Computed properties of MgPb2Sn2S5 (Imm2)

MgPb2Sn2S5 was derived from MgPb2Sn2Se5 (Imm2; itself made from PbSe by substitution) by replacing Se by S.

The geometry is from r2SCAN (our DFT code, 500 eV cutoff) under symmetry constraints. Single-point runs followed with the hybrid HSE06 (VASP). Values from PBEsol (our DFT code) and r2SCAN+rVV10+SOC (our DFT code) follow a separate relaxation.

Computing times, on virtual CPUs of a shared AMD EPYC server
Method | k-points | One run
r2SCAN (our DFT code) | 6×6×6 | 98 s on 1 CPU
PBEsol (our DFT code) | 6×6×6 | 65 s on 1 CPU
r2SCAN+rVV10+SOC (our DFT code) | 6×6×6 | 1.9 min on 2 CPUs
TM (VASP) | 6×6×6 | not given
M06-SX (VASP) | 3×3×3 | not given
HSE06 (VASP) | 3×3×3 | not given
One run is the wall time to compute the 10-atom cell from scratch, at fixed geometry with those k-points, plus any analysis of its bands, orbitals and charges, which differs between methods.

A machine-learned potential finds that this structure, once disturbed, distorts and gains at least 10 meV per atom. The formation energy's elemental references include the S8 molecule.

The crystal is orthorhombic (Imm2). Its primitive cell in extended XYZ format, in Å:
10
Lattice="-4.0233 0 0 0 5.8233 0 2.0117 -2.9117 -10.3315" pbc="T T T"
Mg 0 0 -8.302
S -2.012 0 -6.565
S 0 2.912 -3.97
S -2.012 0 -2.099
S -2.012 0 -10.045
S 0 2.912 -8.324
Sn -2.012 2.912 -10.256
Sn -2.012 2.912 -1.999
Pb -2.012 2.912 -6.268
Pb 0 0 -4.161

Mg has 6 S at 2.66 to 2.91 Å; Sn has 6 S at 2.79 to 3.04 Å; Pb has 6 S at 2.88 to 3.13 Å.

Property | r2SCAN | HSE06 | PBEsol | r2SCAN+rVV10+SOC
Band gap (eV) | 0.21 | 0.39 | 0.00 | 0.00
Formation energy (eV/atom) | −0.732 | n/a | −0.669 | −0.742
Volume per atom (Å³) | 24.21 | n/a | 23.42 | 23.75
Highest TO phonon at Γ (cm⁻¹) | 267 | n/a | 259 | n/a

At 0 K, r2SCAN finds it unstable, with imaginary vibration at the zone centre (down to 118i cm⁻¹).